Computed properties of CsRbAuSb (P21/m)

This crystal was modelled from CsRbAgSb (P21/m) by replacing Ag by Au.

Structure relaxed by r2SCAN in our DFT code. Also run on that structure: the hybrid HSE06 (our DFT code). Relaxed separately: PBEsol (our DFT code) and the machine-learned potential SevenNet-0+D3(BJ).

Computing times, on virtual CPUs of a shared AMD EPYC server
Method | k-points | One run
r2SCAN (our DFT code) | 4×4×4 | 67 s on 1 CPU
PBEsol (our DFT code) | 4×4×4 | 54 s on 1 CPU
r2SCAN+rVV10 (our DFT code) | 4×4×4 | 50 s on 1 CPU
SCAN+rVV10 (VASP) | 4×4×4 | not given
B3LYP (VASP) | 3×3×2 | not given
HSE06 (our DFT code) | 3×3×2 | 61 s on 1 CPU
SevenNet-0+D3(BJ) | n/a | under 1 s on 1 CPU
One run is the wall time to compute the 8-atom cell from scratch, at fixed geometry with those k-points, plus any analysis of its bands, orbitals and charges, which differs between methods.

Spin-orbit coupling is left out of the properties listed below, though the crystal holds Sb.

data_CsRbAuSb
_symmetry_space_group_name_H-M 'P21/m'
_symmetry_Int_Tables_number 11
_cell_length_a 6.486
_cell_length_b 7.163
_cell_length_c 7.445
_cell_angle_alpha 90
_cell_angle_beta 111.15
_cell_angle_gamma 90
loop_
_atom_site_label
_atom_site_fract_x
_atom_site_fract_y
_atom_site_fract_z
Rb1 0.1886 0.25 0.4567
Au1 0 0 0
Sb1 0.1997 0.75 0.2702
Cs1 0.5349 0.25 0.1382

At 0 K, r2SCAN finds a vibration that is very soft or unstable, though PBEsol finds no imaginary vibration at the zone centre.

Property | r2SCAN | HSE06 | PBEsol | SevenNet-0+D3(BJ)
Band gap (eV) | 1.24 | 1.51 | 0.96 | n/a
Formation energy (eV/atom) | −0.629 | n/a | −0.479 | −0.501
Volume per atom (Å³) | 40.32 | n/a | 38.28 | 37.85
Bulk modulus (GPa) | n/a | n/a | 16 | 17
Harmonic-mean hole mass (m_e) | 1.98 | n/a | 1.23 | n/a
Shear modulus (GPa) | n/a | n/a | 6 | 7
Debye temperature from elasticity (K) | n/a | n/a | 103 | 109
Highest TO phonon at Γ (cm⁻¹) | 174 | n/a | 178 | 172

In r2SCAN the gap is nearly direct. The hybrid B3LYP in the program VASP disagrees on the band gap, giving 1.93 eV.